Relaxed structures: Mn2Fe2PtNi

In Mn2Fe2PtNi, a fraction x of the Pt atoms was replaced by Pd. Every composition used one cell of 12 atoms with 2 of these sites, and the atoms and the lattice relaxed.

Mn2Fe2PtNi (Amm2), spin-polarized, relaxed in PBEsol (doubtful):
{"group": "Amm2", "cell": {"a": 3.571, "b": 3.579, "c": 10.764}, "sites": [["Fe", "2a", 0, 0, 0.3359], ["Fe", "2a", 0, 0, 0.6729], ["Mn", "2b", 0.5, 0, 0.4898], ["Mn", "2b", 0.5, 0, 0.8387], ["Ni", "2a", 0, 0, 0.9971], ["Pt", "2b", 0.5, 0, 0.1655]]}

Mn2Fe2PtNi (Amm2), spin-polarized, relaxed in r2SCAN (doubtful):
{"group": "Amm2", "cell": {"a": 3.836, "b": 3.532, "c": 11.819}, "sites": [["Fe", "2a", 0, 0, 0.3382], ["Fe", "2a", 0, 0, 0.6653], ["Mn", "2b", 0.5, 0, 0.5016], ["Mn", "2b", 0.5, 0, 0.8323], ["Ni", "2a", 0, 0, 0.9974], ["Pt", "2b", 0.5, 0, 0.1647]]}

Mn2Fe2PdNi (Amm2), spin-polarized, relaxed in PBEsol (doubtful):
{"group": "Amm2", "cell": {"a": 3.581, "b": 3.57, "c": 10.743}, "sites": [["Fe", "2a", 0, 0, 0.3359], ["Fe", "2a", 0, 0, 0.6745], ["Mn", "2b", 0.5, 0, 0.488], ["Mn", "2b", 0.5, 0, 0.8395], ["Ni", "2a", 0, 0, 0.9975], ["Pd", "2b", 0.5, 0, 0.1648]]}
